Relaxed structures: Ga2Al5As4Sb3

In Ga2Al5As4Sb3, every Ga atom was replaced by B or In. Each began in the structure of Ga2Al5As4Sb3, and the atoms and the lattice relaxed within its symmetry.

Ga2Al5As4Sb3 (R3m), relaxed in PBEsol (VASP):
{"group": "R3m", "cell": {"a": 4.161, "c": 71.351}, "sites": [["Al", "3a", 0, 0, 0.147], ["Al", "3a", 0, 0, 0.2823], ["Al", "3a", 0, 0, 0.5706], ["Al", "3a", 0, 0, 0.7117], ["Al", "3a", 0, 0, 0.8588], ["As", "3a", 0, 0, 0.2477], ["As", "3a", 0, 0, 0.536], ["As", "3a", 0, 0, 0.6773], ["As", "3a", 0, 0, 0.8241], ["Ga", "3a", 0, 0, 0.0001], ["Ga", "3a", 0, 0, 0.4293], ["Sb", "3a", 0, 0, 0.1096], ["Sb", "3a", 0, 0, 0.3925], ["Sb", "3a", 0, 0, 0.963]]}

B2Al5As4Sb3 (R3m), relaxed in PBEsol (VASP):
{"group": "R3m", "cell": {"a": 3.972, "c": 69.473}, "sites": [["Al", "3a", 0, 0, 0.1427], ["Al", "3a", 0, 0, 0.2884], ["Al", "3a", 0, 0, 0.4285], ["Al", "3a", 0, 0, 0.7145], ["Al", "3a", 0, 0, 0.8569], ["As", "3a", 0, 0, 0.1781], ["As", "3a", 0, 0, 0.3237], ["As", "3a", 0, 0, 0.4638], ["As", "3a", 0, 0, 0.7497], ["B", "3a", 0, 0, 0.5724], ["B", "3a", 0, 0, 0.9989], ["Sb", "3a", 0, 0, 0.0316], ["Sb", "3a", 0, 0, 0.6052], ["Sb", "3a", 0, 0, 0.8956]]}

In2Al5As4Sb3 (R3m), relaxed in PBEsol (VASP):
{"group": "R3m", "cell": {"a": 4.24, "c": 72.858}, "sites": [["Al", "3a", 0, 0, 0.1405], ["Al", "3a", 0, 0, 0.2883], ["Al", "3a", 0, 0, 0.43], ["Al", "3a", 0, 0, 0.7196], ["Al", "3a", 0, 0, 0.8508], ["As", "3a", 0, 0, 0.1744], ["As", "3a", 0, 0, 0.3219], ["As", "3a", 0, 0, 0.4639], ["As", "3a", 0, 0, 0.7535], ["In", "3a", 0, 0, 0.0013], ["In", "3a", 0, 0, 0.5703], ["Sb", "3a", 0, 0, 0.0398], ["Sb", "3a", 0, 0, 0.6086], ["Sb", "3a", 0, 0, 0.8872]]}

In2Al5As4Sb3 (R3m), held on the lattice of Ga2Al5As4Sb3, relaxed in r2SCAN (VASP):
{"group": "R3m", "cell": {"a": 4.164, "c": 71.429}, "sites": [["Al", "3a", 0, 0, 0.1494], ["Al", "3a", 0, 0, 0.2802], ["Al", "3a", 0, 0, 0.5699], ["Al", "3a", 0, 0, 0.7117], ["Al", "3a", 0, 0, 0.8596], ["As", "3a", 0, 0, 0.2463], ["As", "3a", 0, 0, 0.5361], ["As", "3a", 0, 0, 0.6781], ["As", "3a", 0, 0, 0.8257], ["In", "3a", 0, 0, 0.4297], ["In", "3a", 0, 0, 0.9986], ["Sb", "3a", 0, 0, 0.1131], ["Sb", "3a", 0, 0, 0.3914], ["Sb", "3a", 0, 0, 0.96]]}

In2Al5As4Sb3 (R3m), held on the lattice of Ga2Al5As4Sb3, relaxed in PBEsol (VASP):
{"group": "R3m", "cell": {"a": 4.161, "c": 71.352}, "sites": [["Al", "3a", 0, 0, 0.1403], ["Al", "3a", 0, 0, 0.2883], ["Al", "3a", 0, 0, 0.43], ["Al", "3a", 0, 0, 0.7198], ["Al", "3a", 0, 0, 0.8504], ["As", "3a", 0, 0, 0.1743], ["As", "3a", 0, 0, 0.322], ["As", "3a", 0, 0, 0.464], ["As", "3a", 0, 0, 0.7538], ["In", "3a", 0, 0, 0.0015], ["In", "3a", 0, 0, 0.5703], ["Sb", "3a", 0, 0, 0.0399], ["Sb", "3a", 0, 0, 0.6085], ["Sb", "3a", 0, 0, 0.8869]]}
